Relaxed structures: ZnS

One point defect at a time was put into ZnS: S-on-Zn antisite (site 5 of 5); S interstitial. The perfect cell has 30 atoms. Its lattice was held, and the atoms relaxed.

ZnS (Cm), relaxed in PBEsol+D3 (SIESTA):
{"group": "Cm", "cell": {"a": 6.543, "b": 3.778, "c": 15.584, "beta": 98.05}, "sites": [["S", "2a", 0.0834, 0, 0.2501], ["S", "2a", 0.1834, 0.5, 0.0499], ["S", "2a", 0.2169, 0, 0.6501], ["S", "2a", 0.4497, 0.5, 0.85], ["S", "2a", 0.4833, 0, 0.4499], ["Zn", "2a", 0, 0, 0.9999], ["Zn", "2a", 0.0335, 0.5, 0.6], ["Zn", "2a", 0.1333, 0, 0.4], ["Zn", "2a", 0.2334, 0.5, 0.1999], ["Zn", "2a", 0.2665, 0, 0.8001]]}

A neutral S-on-Zn antisite (site 5 of 5) in ZnS (Cm), 30-atom cell, relaxed in r2SCAN (our DFT code):
30
Lattice="0 6.5972 0 5.7133 3.2986 0 -1.9044 -1.0995 -15.579" pbc="T T T"
S 0.039 0.022 -14.732
S 1.799 3.306 -14.723
S 3.763 6.502 -14.723
Zn 0.102 0.059 -12.479
Zn 1.975 3.321 -12.367
Zn 3.863 6.647 -12.367
S 3.889 2.246 -11.66
S 0.053 2.238 -11.641
S 1.964 5.524 -11.641
Zn 0.03 2.22 -9.32
Zn 3.844 2.219 -9.334
Zn 1.937 5.513 -9.32
S 1.935 1.117 -8.573
S 0.031 4.419 -8.561
S 3.843 4.415 -8.561
Zn 1.91 1.103 -6.246
Zn 0.017 4.417 -6.234
Zn 3.833 4.403 -6.234
S 0.018 2.221 -5.468
S 3.807 2.198 -5.487
S 1.932 5.502 -5.468
Zn 3.796 2.191 -3.162
Zn 0.029 2.253 -3.139
Zn 1.965 5.496 -3.139
S 0.02 0.011 -2.565
S 1.926 3.317 -2.329
S 3.836 6.607 -2.329
S 5.069 2.926 -0.194
Zn 1.897 3.208 -0.002
Zn 3.727 6.636 -0.002

A neutral S-on-Zn antisite (site 5 of 5) in ZnS (Cm), 30-atom cell, relaxed in PBEsol (our DFT code):
30
Lattice="0 6.5566 0 5.6782 3.2783 0 -1.8927 -1.0928 -15.4841" pbc="T T T"
Zn 0.004 2.09 -15.474
Zn 1.812 5.515 -15.474
S 0.002 0.001 -14.654
S 1.786 3.301 -14.64
S 3.751 6.453 -14.64
Zn 0.112 0.064 -12.409
Zn 1.974 3.307 -12.304
Zn 3.851 6.613 -12.304
S 0.063 2.228 -11.576
S 3.877 2.238 -11.589
S 1.961 5.497 -11.576
Zn 0.031 2.207 -9.269
Zn 3.822 2.206 -9.278
Zn 1.927 5.48 -9.269
S 1.924 1.111 -8.52
S 0.034 4.392 -8.508
S 3.82 4.39 -8.508
Zn 1.893 1.093 -6.208
Zn 0.014 4.384 -6.194
Zn 3.804 4.376 -6.194
S 3.78 2.182 -5.453
S 0.013 2.201 -5.425
S 1.913 5.468 -5.425
Zn 0.024 2.241 -3.111
Zn 3.761 2.171 -3.145
Zn 1.953 5.457 -3.111
S 0.008 0.005 -2.528
S 1.913 3.293 -2.308
S 3.808 6.567 -2.308
S 5.042 2.911 -0.217

A neutral S-on-Zn antisite (site 5 of 5) in ZnS (Cm), 30-atom cell, relaxed in PBEsol+D3 (SIESTA):
30
Lattice="0 6.5435 0 5.6668 3.2717 0 -1.8889 -1.0906 -15.4306" pbc="T T T"
Zn -0.003 2.068 -15.405
Zn 1.789 5.506 -15.405
S -0.081 -0.047 -14.626
S 1.775 3.295 -14.587
S 3.741 6.433 -14.587
Zn 0.119 0.069 -12.381
Zn 1.989 3.309 -12.264
Zn 3.861 6.612 -12.264
S 0.079 2.227 -11.544
S 3.886 2.244 -11.538
S 1.968 5.499 -11.544
Zn 0.034 2.201 -9.241
Zn 3.816 2.203 -9.233
Zn 1.923 5.472 -9.241
S 1.921 1.109 -8.489
S 0.038 4.381 -8.478
S 3.814 4.386 -8.478
Zn 1.892 1.092 -6.183
Zn 0.019 4.375 -6.171
Zn 3.798 4.373 -6.171
S 0.016 2.197 -5.404
S 3.777 2.181 -5.44
S 1.911 5.459 -5.404
Zn 0.026 2.244 -3.095
Zn 3.749 2.164 -3.137
Zn 1.956 5.444 -3.095
S 0.01 0.006 -2.519
S 1.913 3.287 -2.292
S 3.803 6.557 -2.292
S 5.019 2.898 -0.24

A neutral S interstitial in ZnS (Cm), 30-atom cell, relaxed in r2SCAN (our DFT code):
31
Lattice="0 6.5972 0 5.7133 3.2986 0 -1.9044 -1.0995 -15.579" pbc="T T T"
Zn 3.79 8.756 -15.573
S 1.879 3.278 -14.856
S -0.017 6.582 -14.852
S 3.811 6.561 -14.828
Zn -0.031 0.051 -12.542
Zn 1.867 3.319 -12.548
Zn 3.808 6.622 -12.52
S 3.773 2.246 -11.804
S 1.883 5.537 -11.826
S -0.013 2.232 -11.709
Zn 1.993 5.836 -9.581
Zn 3.624 2.53 -9.537
Zn -0.003 2.044 -9.417
S 2.071 1.263 -8.568
S 3.68 4.64 -8.626
S -0.069 5.636 -8.552
S 0.514 3.756 -8.041
Zn 3.764 4.286 -6.288
Zn 1.894 7.558 -6.232
Zn -0.02 4.149 -5.85
S 1.909 5.388 -5.382
S 3.787 8.681 -5.446
S -0.033 1.917 -5.313
Zn 1.922 5.431 -3.08
Zn 3.788 8.722 -3.127
Zn -0.015 2.051 -3.019
S 1.89 3.215 -2.352
S -0.012 6.465 -2.293
S 3.816 6.53 -2.324
Zn 1.893 3.272 -0.05
Zn 3.799 6.584 -0.016

A neutral S interstitial in ZnS (Cm), 30-atom cell, relaxed in PBEsol+D3 (SIESTA):
31
Lattice="0 6.5435 0 5.6668 3.2717 0 -1.8889 -1.0906 -15.4306" pbc="T T T"
Zn 3.752 8.667 -15.424
S 1.86 3.236 -14.714
S -0.02 6.509 -14.723
S 3.77 6.489 -14.676
Zn -0.035 0.034 -12.435
Zn 1.853 3.274 -12.423
Zn 3.753 6.539 -12.384
S 3.751 2.203 -11.686
S 1.839 5.465 -11.678
S -0.018 2.193 -11.62
Zn 3.645 2.569 -9.452
Zn 1.903 5.817 -9.448
Zn 0.005 2.108 -9.343
S 2.066 1.331 -8.483
S 3.683 4.7 -8.535
S -0.114 5.727 -8.264
S 0.706 3.808 -8.041
Zn 3.721 4.207 -6.242
Zn 1.855 7.459 -6.189
Zn -0.013 4.075 -5.845
S 3.746 8.567 -5.417
S -0.049 1.87 -5.286
S 1.89 5.312 -5.332
Zn 3.748 8.635 -3.117
Zn -0.019 2.017 -3.002
Zn 1.903 5.376 -3.048
S 1.868 3.174 -2.338
S -0.023 6.39 -2.277
S 3.786 6.464 -2.312
Zn 1.87 3.232 -0.048
Zn 3.766 6.512 -0.022
